Relaxed structures: FePd7

In FePd7, one Fe atom in 4 was replaced by Ni or Ru. All runs used one cell of 32 atoms, in which the atoms and the lattice relaxed.

FePd7 (Fm-3m), spin-polarized, relaxed in HSE06 (our DFT code):
{"group": "Fm-3m", "cell": {"a": 7.784}, "sites": [["Fe", "4a", 0, 0, 0], ["Pd", "4b", 0, 0, 0.5], ["Pd", "24d", 0, 0.25, 0.25]]}

Ni substituting for Fe in FePd7 (Fm-3m), 1 in 4, spin-polarized, relaxed in r2SCAN (our DFT code):
{"group": "Pm-3m", "cell": {"a": 7.768}, "sites": [["Fe", "3c", 0, 0.5, 0.5], ["Ni", "1a", 0, 0, 0], ["Pd", "1b", 0.5, 0.5, 0.5], ["Pd", "3d", 0, 0, 0.5], ["Pd", "12i", 0, 0.2506, 0.2506], ["Pd", "12j", 0.2503, 0.2503, 0.5]]}

Ni substituting for Fe in FePd7 (Fm-3m), 1 in 4, spin-polarized, relaxed in PBEsol (VASP):
{"group": "Pm-3m", "cell": {"a": 7.698}, "sites": [["Fe", "3c", 0, 0.5, 0.5], ["Ni", "1a", 0, 0, 0], ["Pd", "1b", 0.5, 0.5, 0.5], ["Pd", "3d", 0, 0, 0.5], ["Pd", "12i", 0, 0.2504, 0.2504], ["Pd", "12j", 0.2502, 0.2502, 0.5]]}

Ni substituting for Fe in FePd7 (Fm-3m), 1 in 4, spin-polarized, relaxed in LDA (our DFT code):
{"group": "Pm-3m", "cell": {"a": 7.627}, "sites": [["Fe", "3c", 0, 0.5, 0.5], ["Ni", "1a", 0, 0, 0], ["Pd", "1b", 0.5, 0.5, 0.5], ["Pd", "3d", 0, 0, 0.5], ["Pd", "12i", 0, 0.2503, 0.2503], ["Pd", "12j", 0.2502, 0.2502, 0.5]]}

Ni substituting for Fe in FePd7 (Fm-3m), 1 in 4, spin-polarized, relaxed in HSE06 (our DFT code):
{"group": "Pm-3m", "cell": {"a": 7.778}, "sites": [["Fe", "3c", 0, 0.5, 0.5], ["Ni", "1a", 0, 0, 0], ["Pd", "1b", 0.5, 0.5, 0.5], ["Pd", "3d", 0, 0, 0.5], ["Pd", "12i", 0, 0.2509, 0.2509], ["Pd", "12j", 0.2506, 0.2506, 0.5]]}

Ru substituting for Fe in FePd7 (Fm-3m), 1 in 4, spin-polarized, relaxed in r2SCAN (our DFT code):
{"group": "Pm-3m", "cell": {"a": 7.789}, "sites": [["Fe", "3c", 0, 0.5, 0.5], ["Pd", "1b", 0.5, 0.5, 0.5], ["Pd", "3d", 0, 0, 0.5], ["Pd", "12i", 0, 0.2517, 0.2517], ["Pd", "12j", 0.2502, 0.2502, 0.5], ["Ru", "1a", 0, 0, 0]]}

Ru substituting for Fe in FePd7 (Fm-3m), 1 in 4, spin-polarized, relaxed in PBEsol (VASP) (doubtful):
{"group": "Pm-3m", "cell": {"a": 7.71}, "sites": [["Fe", "3c", 0, 0.5, 0.5], ["Pd", "1b", 0.5, 0.5, 0.5], ["Pd", "3d", 0, 0, 0.5], ["Pd", "12i", 0, 0.2508, 0.2508], ["Pd", "12j", 0.2504, 0.2504, 0.5], ["Ru", "1a", 0, 0, 0]]}

Ru substituting for Fe in FePd7 (Fm-3m), 1 in 4, spin-polarized, relaxed in LDA (our DFT code) (doubtful):
{"group": "Pm-3m", "cell": {"a": 7.639}, "sites": [["Fe", "3c", 0, 0.5, 0.5], ["Pd", "1b", 0.5, 0.5, 0.5], ["Pd", "3d", 0, 0, 0.5], ["Pd", "12i", 0, 0.2507, 0.2507], ["Pd", "12j", 0.2505, 0.2505, 0.5], ["Ru", "1a", 0, 0, 0]]}
